Relaxed structures: Zn2TeSe

In Zn2TeSe, one Te atom in 8 was replaced by S or Cl. All runs used one cell of 32 atoms, in which the atoms and the lattice relaxed.

S substituting for Te in Zn2TeSe (P-4m2), 1 in 8, relaxed in PBE:
{"group": "I-42m", "cell": {"a": 11.834, "c": 11.806}, "sites": [["S", "2b", 0, 0, 0.5], ["Se", "16j", 0.0001, 0.2467, 0.7462], ["Te", "2a", 0, 0, 0], ["Te", "4c", 0, 0.5, 0], ["Te", "8i", 0.2475, 0.2475, 0.5003], ["Zn", "8i", 0.1148, 0.1148, 0.6217], ["Zn", "8i", 0.1262, 0.1262, 0.1347], ["Zn", "16j", 0.1247, 0.373, 0.8643]]}

Cl substituting for Te in Zn2TeSe (P-4m2), 1 in 8, relaxed in PBE:
{"group": "I-42m", "cell": {"a": 11.92, "c": 11.969}, "sites": [["Cl", "2a", 0, 0, 0], ["Se", "16j", 0.0019, 0.2487, 0.7503], ["Te", "2b", 0, 0, 0.5], ["Te", "4c", 0, 0.5, 0], ["Te", "8i", 0.2466, 0.2466, 0.9985], ["Zn", "8i", 0.1256, 0.1256, 0.1388], ["Zn", "8i", 0.1266, 0.1266, 0.6319], ["Zn", "16j", 0.124, 0.375, 0.365]]}
